Relaxed structures: NaLaMn2O6

A uniaxial stress strained NaLaMn2O6 along [110]. Positive strain is tensile. The atoms and the rest of the lattice relaxed, so that the only stress is the imposed one.

NaLaMn2O6 (P4/mmm), -1.6% uniaxial strain along [110], spin-polarized, not the ground state, relaxed in PBEsol (VASP):
{"group": "Cmmm", "cell": {"a": 5.212, "b": 5.319, "c": 7.629}, "sites": [["La", "2a", 0, 0, 0], ["Mn", "4l", 0, 0.5, 0.2625], ["Na", "2d", 0, 0, 0.5], ["O", "2b", 0, 0.5, 0], ["O", "2c", 0, 0.5, 0.5], ["O", "8m", 0.25, 0.25, 0.2343]]}

NaLaMn2O6 (P4/mmm), -0.8% uniaxial strain along [110], spin-polarized, not the ground state, relaxed in PBEsol (VASP):
{"group": "Cmmm", "cell": {"a": 5.255, "b": 5.308, "c": 7.612}, "sites": [["La", "2a", 0, 0, 0], ["Mn", "4l", 0, 0.5, 0.2621], ["Na", "2d", 0, 0, 0.5], ["O", "2b", 0, 0.5, 0], ["O", "2c", 0, 0.5, 0.5], ["O", "8m", 0.25, 0.25, 0.2342]]}

NaLaMn2O6 (P4/mmm), +0.8% uniaxial strain along [110], spin-polarized, not the ground state, relaxed in PBEsol (VASP):
{"group": "Cmmm", "cell": {"a": 5.286, "b": 5.339, "c": 7.577}, "sites": [["La", "2a", 0, 0, 0], ["Mn", "4l", 0, 0.5, 0.2614], ["Na", "2d", 0, 0, 0.5], ["O", "2b", 0, 0.5, 0], ["O", "2c", 0, 0.5, 0.5], ["O", "8m", 0.25, 0.25, 0.2339]]}

NaLaMn2O6 (P4/mmm), +1.6% uniaxial strain along [110], spin-polarized, not the ground state, relaxed in PBEsol (VASP):
{"group": "Cmmm", "cell": {"a": 5.277, "b": 5.382, "c": 7.56}, "sites": [["La", "2a", 0, 0, 0], ["Mn", "4l", 0, 0.5, 0.261], ["Na", "2d", 0, 0, 0.5], ["O", "2b", 0, 0.5, 0], ["O", "2c", 0, 0.5, 0.5], ["O", "8m", 0.25, 0.25, 0.2338]]}

NaLaMn2O6 (P4/mmm), +1.6% uniaxial strain along [110], other dimensions held, spin-polarized, not the ground state, relaxed in PBEsol (VASP):
{"group": "Cmmm", "cell": {"a": 5.297, "b": 5.382, "c": 7.594}, "sites": [["La", "2a", 0, 0, 0], ["Mn", "4l", 0, 0.5, 0.2612], ["Na", "2d", 0, 0, 0.5], ["O", "2b", 0, 0.5, 0], ["O", "2c", 0, 0.5, 0.5], ["O", "8m", 0.25, 0.25, 0.2334]]}
